Relaxed structures: LaCo5

A uniaxial stress strained LaCo5 along [1-100]. Positive strain is tensile. The atoms and the rest of the lattice relaxed, so that the only stress is the imposed one.

LaCo5 (P6/mmm), -0.5% uniaxial strain along [1-100], spin-polarized, relaxed in PBEsol (VASP):
{"group": "Cmmm", "cell": {"a": 4.94, "b": 8.491, "c": 3.93}, "sites": [["Co", "2c", 0, 0.5, 0.5], ["Co", "4f", 0.25, 0.25, 0.5], ["Co", "4i", 0, 0.3344, 0], ["La", "2a", 0, 0, 0]]}

LaCo5 (P6/mmm), -1% uniaxial strain along [1-100], spin-polarized, relaxed in PBEsol (VASP):
{"group": "Cmmm", "cell": {"a": 4.955, "b": 8.448, "c": 3.933}, "sites": [["Co", "2c", 0, 0.5, 0.5], ["Co", "4f", 0.25, 0.25, 0.5], ["Co", "4i", 0, 0.3363, 0], ["La", "2a", 0, 0, 0]]}

LaCo5 (P6/mmm), -1.5% uniaxial strain along [1-100], spin-polarized, relaxed in PBEsol (VASP):
{"group": "Cmmm", "cell": {"a": 4.968, "b": 8.405, "c": 3.938}, "sites": [["Co", "2c", 0, 0.5, 0.5], ["Co", "4f", 0.25, 0.25, 0.5], ["Co", "4i", 0, 0.3371, 0], ["La", "2a", 0, 0, 0]]}

LaCo5 (P6/mmm), -1.5% uniaxial strain along [1-100], other dimensions held, spin-polarized, relaxed in PBEsol (VASP):
{"group": "Cmmm", "cell": {"a": 4.927, "b": 8.405, "c": 3.925}, "sites": [["Co", "2c", 0, 0.5, 0.5], ["Co", "4f", 0.25, 0.25, 0.5], ["Co", "4i", 0, 0.3355, 0], ["La", "2a", 0, 0, 0]]}
